Computed properties of LiYPtPb (F-43m)

This crystal was built from LiYPtSn (F-43m) by replacing Sn by Pb.

VASP relaxed the cell in r2SCAN, with PBE PAW potentials (Li_sv, Y_sv, Pt, Pb_d), a 520 eV cutoff, Gaussian smearing of 0.02 eV. That geometry also served for the hybrid HSE06 (VASP).

Computing times, on virtual CPUs of a shared Intel Xeon server
Method | k-points | One run
r2SCAN (VASP) | 8×8×8 | not given
MS2 (GPAW) | 8×8×8 | 98 s on 2 CPUs
r2SCAN-L (VASP) | 8×8×8 | not given
HSE06 (VASP) | 4×4×4 | not given
B3LYP (PySCF) | 4×4×4 | not given
One run is the wall time to compute the 4-atom cell from scratch, at fixed geometry with those k-points, plus any analysis of its bands, orbitals and charges, which differs between methods.

Spin-orbit coupling is left out of the gap, though the crystal holds Pb and Pt. A mobility here is the drift mobility that phonons alone allow, with no impurities, defects or alloy disorder; a Hall mobility can be 0.6 to 2 times that. It is from the Boltzmann equation at the r2SCAN geometry, with bands fitted to a separate HSE06 run and spin–orbit coupling added. The phonons and couplings are PBEsol's, as the program for them takes no meta-GGA. The phonons are adjusted to match the speeds of sound and zone-centre vibrations of r2SCAN (VASP), and PBEsol's permittivity is lowered by a rule tuned to measured ones. In tests with r2SCAN the mobility was 0.7 to 1.2 times the highest measured one for the purest crystals (Si, Ge, GaAs and InP). Across 33 crystals this ratio was typically 1.3, as it was with PBEsol, and between 0.8 and 5 in four cases out of five. A change of under about 10% can be numerical. For electrons and holes, two kinds of valley lie so close in energy that HSE06's usual error could change the mobility greatly.

Property | Method and value
Band gap (eV) | r2SCAN gives 0.31, HSE06 gives 0.68
Formation energy (eV/atom) | r2SCAN gives −0.858
Volume per atom (Å³) | r2SCAN gives 19.61
Electron mobility at 300 K (mean over directions), in cm²/(V s) | r2SCAN gives 188.6

In r2SCAN the gap is indirect; the valence edge is mainly Y d and Pt p; the conduction edge is mainly Pb s and Pt s. The hybrid B3LYP in the program PySCF disagrees on the band gap, giving 1.05 eV.

At 0 K, r2SCAN finds no imaginary vibration at the zone centre.

data_LiYPtPb
_symmetry_space_group_name_H-M 'F-43m'
_symmetry_Int_Tables_number 216
_cell_length_a 6.796
_cell_length_b 6.796
_cell_length_c 6.796
_cell_angle_alpha 90
_cell_angle_beta 90
_cell_angle_gamma 90
loop_
_atom_site_label
_atom_site_fract_x
_atom_site_fract_y
_atom_site_fract_z
Li1 0 0 0
Y1 0.25 0.25 0.25
Pb1 0.25 0.25 0.75
Pt1 0 0 0.5